Relaxed structures: RuIr

Biaxial strain was applied to RuIr in the (001) plane. Positive strain is tensile. The atoms and the rest of the lattice relaxed, so that the only stress is the imposed one.

RuIr (P4/mmm), +0.75% biaxial strain in the (001) plane, relaxed in PBEsol (VASP):
{"group": "P4/mmm", "cell": {"a": 2.704, "c": 3.78}, "sites": [["Ir", "1a", 0, 0, 0], ["Ru", "1d", 0.5, 0.5, 0.5]]}

RuIr (P4/mmm), +1.5% biaxial strain in the (001) plane, relaxed in PBEsol (VASP):
{"group": "P4/mmm", "cell": {"a": 2.724, "c": 3.758}, "sites": [["Ir", "1a", 0, 0, 0], ["Ru", "1d", 0.5, 0.5, 0.5]]}

RuIr (P4/mmm), +2.25% biaxial strain in the (001) plane, relaxed in PBEsol (VASP):
{"group": "P4/mmm", "cell": {"a": 2.744, "c": 3.737}, "sites": [["Ir", "1a", 0, 0, 0], ["Ru", "1d", 0.5, 0.5, 0.5]]}

RuIr (P4/mmm), +2.25% biaxial strain in the (001) plane, other dimensions held, relaxed in PBEsol (VASP):
{"group": "P4/mmm", "cell": {"a": 2.744, "c": 3.803}, "sites": [["Ir", "1a", 0, 0, 0], ["Ru", "1d", 0.5, 0.5, 0.5]]}
